Relaxed structures: Sc6SiS5

Films of Sc6SiS5 with (010) faces were cut to different thicknesses. Each has the bulk's composition, and bare surfaces. Indices refer to the conventional cell of the ordered crystal (C2/m). On the cubic axes of the simpler crystal in which Si and S aren't told apart, (010) is of the type {110}. The in-plane lattice was held at the bulk's, and all atoms relaxed.

Sc6SiS5 (C2/m), relaxed in PBEsol:
{"group": "C2/m", "cell": {"a": 6.354, "b": 11.022, "c": 6.367, "beta": 109.44}, "sites": [["S", "2d", 0, 0.5, 0.5], ["S", "4g", 0, 0.3331, 0], ["S", "4h", 0, 0.1671, 0.5], ["Sc", "4i", 0.2494, 0, 0.7523], ["Sc", "8j", 0.2489, 0.1658, 0.2496], ["Si", "2a", 0, 0, 0]]}

The (010) surface of Sc6SiS5 (C2/m), 5.5 Å film, relaxed in r2SCAN:
12
Lattice="6.4513 -0.0004 0 -2.1431 6.0704 0 0 0 16.6838" pbc="T T F"
S 0 0 6.441
S 2.154 3.035 6.442
Sc 4.283 1.49 6.671
Sc 0.025 4.58 6.671
S 3.226 0 8.342
Sc 1.072 1.521 8.342
Si -1.072 3.035 8.342
Sc 3.236 4.549 8.342
Sc 4.283 1.49 10.013
Sc 0.025 4.58 10.013
S 0 0 10.243
S 2.154 3.035 10.242

The (010) surface of Sc6SiS5 (C2/m), 5.5 Å film, relaxed in PBEsol:
12
Lattice="6.3672 -0.0002 0 -2.115 5.992 0 0 0 16.6838" pbc="T T F"
S 0 0 6.451
S 2.126 2.996 6.451
Sc 4.222 1.464 6.672
Sc 0.03 4.528 6.672
S 3.184 0 8.342
Sc 1.074 1.491 8.342
Si -1.058 2.996 8.342
Sc 3.179 4.501 8.342
Sc 4.222 1.464 10.012
Sc 0.03 4.528 10.012
S 0 0 10.233
S 2.126 2.996 10.233

The (010) surface of Sc6SiS5 (C2/m), 11.0 Å film, relaxed in r2SCAN:
24
Lattice="6.4513 -0.0004 0 -2.1431 6.0704 0 0 0 22.1949" pbc="T T F"
S 0 0 6.382
S 2.154 3.035 6.385
Sc 4.26 1.456 6.651
Sc 0.048 4.614 6.651
Sc 1.064 1.528 8.217
Sc 3.244 4.542 8.217
Si -1.072 3.035 8.284
S 3.226 0 8.382
S 0 0 10.145
Sc 4.312 1.534 10.142
Sc -0.003 4.536 10.142
S 2.154 3.035 10.155
S 3.226 0 12.04
S -1.072 3.035 12.05
Sc 1.068 1.501 12.053
Sc 3.24 4.569 12.053
S 2.154 3.035 13.813
Si 0 0 13.911
Sc 4.316 1.507 13.978
Sc -0.008 4.563 13.978
Sc 1.12 1.579 15.544
Sc 3.188 4.491 15.544
S 3.226 0 15.81
S -1.072 3.035 15.813

The (010) surface of Sc6SiS5 (C2/m), 11.0 Å film, relaxed in PBEsol:
24
Lattice="6.3672 -0.0002 0 -2.115 5.992 0 0 0 22.1949" pbc="T T F"
S 0 0 6.431
S 2.126 2.996 6.436
Sc 4.212 1.448 6.704
Sc 0.04 4.544 6.704
Sc 1.068 1.493 8.276
Si -1.058 2.996 8.347
Sc 3.185 4.499 8.276
S 3.184 0 8.411
S 0 0 10.158
Sc 4.244 1.498 10.193
S 2.126 2.996 10.155
Sc 0.008 4.494 10.193
S 3.184 0 12.039
Sc 1.066 1.498 12.001
S -1.058 2.996 12.037
Sc 3.186 4.494 12.001
Si 0 0 13.848
S 2.126 2.996 13.784
Sc 4.242 1.503 13.919
Sc 0.01 4.489 13.919
Sc 1.098 1.548 15.491
Sc 3.154 4.444 15.491
S 3.184 0 15.759
S -1.058 2.996 15.764

The (010) surface of Sc6SiS5 (C2/m), 16.5 Å film, relaxed in r2SCAN:
36
Lattice="6.4513 -0.0004 0 -2.1431 6.0704 0 0 0 27.7061" pbc="T T F"
S 0 0 6.353
S 2.154 3.035 6.358
Sc 4.266 1.465 6.627
Sc 0.042 4.605 6.627
Sc 1.06 1.527 8.188
Sc 3.248 4.543 8.188
S 3.226 0 8.34
Si -1.072 3.035 8.259
S 0 0 10.116
Sc 4.306 1.535 10.115
S 2.154 3.035 10.137
Sc 0.002 4.535 10.115
S 3.226 0 11.992
Sc 1.063 1.493 12.015
S -1.072 3.035 11.997
Sc 3.246 4.577 12.015
Si 0 0 13.853
Sc 4.343 1.489 13.853
S 2.154 3.035 13.853
Sc -0.035 4.581 13.853
S 3.226 0 15.714
Sc 1.063 1.493 15.691
S -1.072 3.035 15.709
Sc 3.246 4.577 15.691
S 0 0 17.59
Sc 4.306 1.535 17.591
S 2.154 3.035 17.569
Sc 0.002 4.535 17.591
S 3.226 0 19.366
Si -1.072 3.035 19.447
Sc 1.06 1.527 19.518
Sc 3.248 4.543 19.518
Sc 4.266 1.465 21.079
Sc 0.042 4.605 21.079
S 2.154 3.035 21.348
S 0 0 21.353

The (010) surface of Sc6SiS5 (C2/m), 16.5 Å film, relaxed in PBEsol:
36
Lattice="6.3672 -0.0002 0 -2.115 5.992 0 0 0 27.7061" pbc="T T F"
S 0 0 6.438
S 2.126 2.996 6.442
Sc 4.214 1.451 6.71
Sc 0.038 4.54 6.71
Sc 1.064 1.494 8.277
Si -1.058 2.996 8.35
Sc 3.188 4.497 8.277
S 3.184 0 8.405
S 0 0 10.167
Sc 4.241 1.499 10.188
S 2.126 2.996 10.175
Sc 0.012 4.493 10.188
S 3.184 0 12.029
Sc 1.06 1.489 12.02
S -1.058 2.996 12.019
Sc 3.193 4.502 12.02
Si 0 0 13.853
Sc 4.266 1.49 13.853
S 2.126 2.996 13.853
Sc -0.013 4.501 13.853
S 3.184 0 15.678
Sc 1.06 1.489 15.686
S -1.058 2.996 15.687
Sc 3.193 4.502 15.686
S 0 0 17.539
Sc 4.241 1.499 17.518
S 2.126 2.996 17.531
Sc 0.012 4.493 17.518
S 3.184 0 19.301
Sc 1.064 1.494 19.429
Si -1.058 2.996 19.357
Sc 3.188 4.497 19.429
Sc 4.214 1.451 20.996
Sc 0.038 4.54 20.996
S 0 0 21.269
S 2.126 2.996 21.265
